Relaxed structures: BiRuO3

Biaxial strain was applied to BiRuO3 in the (0001) plane. Positive strain is tensile. Indices refer to the conventional cell of the ordered crystal (R3c). The atoms and the rest of the lattice relaxed, so that the only stress is the imposed one.

BiRuO3 (R3c), +0.5% biaxial strain in the (0001) plane, relaxed in PBE (VASP):
{"group": "R3c", "cell": {"a": 5.824, "c": 12.653}, "sites": [["Bi", "6a", 0, 0, 0.0215], ["O", "18b", 0.031, 0.4223, 0.0425], ["Ru", "6a", 0, 0, 0.2739]]}

BiRuO3 (R3c), +1% biaxial strain in the (0001) plane, relaxed in PBE (VASP):
{"group": "R3c", "cell": {"a": 5.853, "c": 12.574}, "sites": [["Bi", "6a", 0, 0, 0.0221], ["O", "18b", 0.0308, 0.4218, 0.0424], ["Ru", "6a", 0, 0, 0.2736]]}

BiRuO3 (R3c), +1.5% biaxial strain in the (0001) plane, relaxed in PBE (VASP):
{"group": "R3c", "cell": {"a": 5.882, "c": 12.504}, "sites": [["Bi", "6a", 0, 0, 0.0225], ["O", "18b", 0.0305, 0.4212, 0.0424], ["Ru", "6a", 0, 0, 0.2735]]}

BiRuO3 (R3c), +1.5% biaxial strain in the (0001) plane, other dimensions held, relaxed in PBE (VASP):
{"group": "R3c", "cell": {"a": 5.882, "c": 12.739}, "sites": [["Bi", "6a", 0, 0, 0.0189], ["O", "18b", 0.0301, 0.4221, 0.0431], ["Ru", "6a", 0, 0, 0.2749]]}
